Relaxed structures: AlPN2

Sheets with different numbers of (100) layers were taken from layered AlPN2, stacked as in the bulk. Indices refer to the conventional cell of the ordered crystal (C2/m). Each sheet stands free in vacuum, and its atoms and in-plane lattice relaxed.

A sheet of AlPN2 (C2/m), 1 layer, relaxed in rev-vdW-DF2 (VASP):
8
Lattice="5.1761 0 0 0 2.9015 0 0 0 16.5087" pbc="T T F"
N 3.081 0 6.478
N 0.746 1.451 6.543
Al 4.91 0 6.951
P 2.286 1.451 7.1
P 4.89 0 9.408
Al 2.266 1.451 9.558
N 1.254 0 9.966
N 4.095 1.451 10.031

A sheet of AlPN2 (C2/m), 2 layers, relaxed in rev-vdW-DF2 (VASP):
16
Lattice="5.1819 0 0 0 2.899 0 0 0 23.1189" pbc="T T F"
N 3.058 0 6.483
N 0.722 1.449 6.516
Al 4.893 0 6.934
P 2.254 1.449 7.096
P 4.875 0 9.391
Al 2.238 1.449 9.555
N 1.225 0 9.983
N 4.071 1.449 9.994
N 2.78 0 13.136
N 5.117 1.449 13.125
Al 1.768 1.449 13.564
P 4.312 0 13.728
P 1.751 1.449 16.023
Al 4.294 0 16.185
N 0.947 0 16.636
N 3.284 1.449 16.603
